Relaxed structures: Co5Ge2Si3

Films of Co5Ge2Si3 with (101) faces were cut to different thicknesses. Each has the bulk's composition, and bare surfaces. Indices refer to the conventional cell of the ordered crystal (P4/mmm). On the cubic axes of the simpler crystal in which Si and Ge aren't told apart, (101) is of the type {510}. The in-plane lattice was held at the bulk's, and all atoms relaxed.

The (101) surface of Co5Ge2Si3 (P4/mmm), 10.8 Å film, spin-polarized, relaxed in PBEsol:
40
Lattice="14.8693 0 0 0 2.7495 0 0 0 23.3051" pbc="T T F"
Ge 9.366 1.375 6.123
Co 1.215 0 6.876
Si 11.964 1.375 6.933
Ge 6.022 1.375 7.213
Si 14.335 1.375 7.163
Co 4.152 0 7.393
Co 7.912 0 7.566
Co 10.537 0 8.131
Si 2.507 1.375 8.152
Co 13.141 0 8.778
Ge 8.631 1.375 9.319
Co 0.87 0 9.38
Si 11.496 1.375 9.705
Co 3.481 0 9.863
Si 14.158 1.375 10.301
Ge 5.296 1.375 10.602
Co 7.278 0 10.688
Co 10.009 0 10.785
Si 1.974 1.375 10.877
Co 12.564 0 11.37
Co 0.272 0 11.935
Si 10.861 1.375 12.428
Co 2.827 0 12.52
Co 5.558 0 12.617
Ge 7.54 1.375 12.703
Si 13.547 1.375 13.005
Co 9.355 0 13.442
Si 1.339 1.375 13.6
Co 11.966 0 13.925
Ge 4.205 1.375 13.986
Co 14.564 0 14.527
Co 2.298 0 15.174
Si 10.329 1.375 15.154
Co 4.924 0 15.739
Co 8.684 0 15.912
Ge 6.814 1.375 16.092
Si 13.37 1.375 16.143
Co 11.621 0 16.429
Si 0.872 1.375 16.372
Ge 3.469 1.375 17.182
